Orthorhombic BiVTe4 from first principles

BiVTe4 was derived from BiTaTe4 (Pmn21; itself made from WTe2 by substitution) by replacing Ta by V.

How was it computed?
The geometry is from PBE+D3(BJ) (GPAW, 550 eV cutoff) under symmetry constraints.

Computing times, on virtual CPUs of a shared server
Method | k-points | One run
PBE+D3(BJ) (GPAW) | 8×4×3 | 3.9 min on 8 CPUs
One run is the wall time to compute the 12-atom cell from scratch, at fixed geometry with those k-points, plus any analysis of its bands, orbitals and charges, which differs between methods.

A machine-learned potential finds that this structure, once disturbed, distorts and gains at least 5 meV per atom. The density of states is a broadened average over interpolated bands, and can be 20% or more from the value at the Fermi level itself. The spins were started parallel, and another order may lie lower.

What does the calculation predict?
Method | Formation energy (eV/atom) | Spin moment per atom (μB) | Volume per atom (Å³) | Density of states within 0.4 eV of E_F (states/eV per atom)
PBE+D3(BJ) | −0.142 | 0.17 | 28.56 | 0.61

It has no band gap in PBE+D3(BJ), and the states at the Fermi level are mainly V d and Te p.

Where are the atoms?
The crystal is orthorhombic (Pmn21). Its primitive cell in extended XYZ format, in Å:
12
Lattice="-3.7347 0 0 0 -7.6032 0 0 0 12.0702" pbc="T T T"
Te -1.867 -5.671 10.522
Te 0 -1.932 4.487
Te -1.867 -6.381 4.443
Te 0 -1.222 10.478
Te 0 -7.21 7.649
Te -1.867 -0.394 1.614
Te 0 -4.719 1.875
Te -1.867 -2.884 7.91
V -1.867 -0.874 6.158
V 0 -6.729 0.122
Bi -1.867 -3.104 0.075
Bi 0 -4.499 6.111